Monoclinic BaSr5S2Se4 from first principles

BaSr5S2Se4 was derived from Ba3SSe2 (P-3m1) by replacing 83.3% of the Ba by Sr in an ordered pattern.

How was it computed?
Our DFT code relaxed the cell in HSE06, with our DFT code's soft PAW datasets, plane waves to 420 eV, Gaussian smearing of 0.02 eV. A copy was also relaxed with r2SCAN (our DFT code).

Computing times, on virtual CPUs of a shared AMD EPYC server
Method | k-points | One run
HSE06 (our DFT code) | 6×6×6 | 85 s on 16 CPUs
r2SCAN (our DFT code) | 6×6×6 | 2.8 min on 2 CPUs
Hartree-Fock (VASP) | 3×3×3 | not given
One run is the wall time to compute the 12-atom cell from scratch, at fixed geometry with those k-points, plus any analysis of its bands, orbitals and charges, which differs between methods.

The formation energy's elemental references include the S8 molecule.

Where are the atoms?
The crystal is monoclinic (Cm). Its primitive cell in POSCAR format:
BaSr5S2Se4
1.0
-4.4206 0 0
0 7.6628 0.0005
2.2103 -3.8321 -10.8403
S Se Sr Ba
2 4 5 1
Direct
0.7541 0.7463 0.5082
0.2517 0.2591 0.5034
0.5808 0.9213 0.1617
0.0833 0.4097 0.1667
0.4139 0.083 0.8277
0.9158 0.58 0.8316
0.9976 0.9989 0.9953
0.4994 0.4981 0.9988
0.8308 0.1661 0.6616
0.3317 0.6632 0.6634
0.6705 0.3374 0.3409
0.1704 0.8369 0.3408

What does the calculation predict?
Property | Method and value
Band gap (eV) | HSE06 gives 3.06, r2SCAN gives 2.60
Formation energy (eV/atom) | HSE06 gives −2.276, r2SCAN gives −2.401
Volume per atom (Å³) | HSE06 gives 30.60, r2SCAN gives 30.69

In HSE06 the gap is indirect. Hartree-Fock typically makes a semiconductor's gap 5.9 eV too wide. Hartree-Fock in the program VASP disagrees on the band gap, giving 8.96 eV.

What is known of its stability?
At 0 K, PBEsol in our DFT code finds no imaginary vibration at the zone centre. Its HSE06 energy of mixing from Ba3SSe2 and Sr3SSe2 in the P-3m1 structure is +8 meV/atom.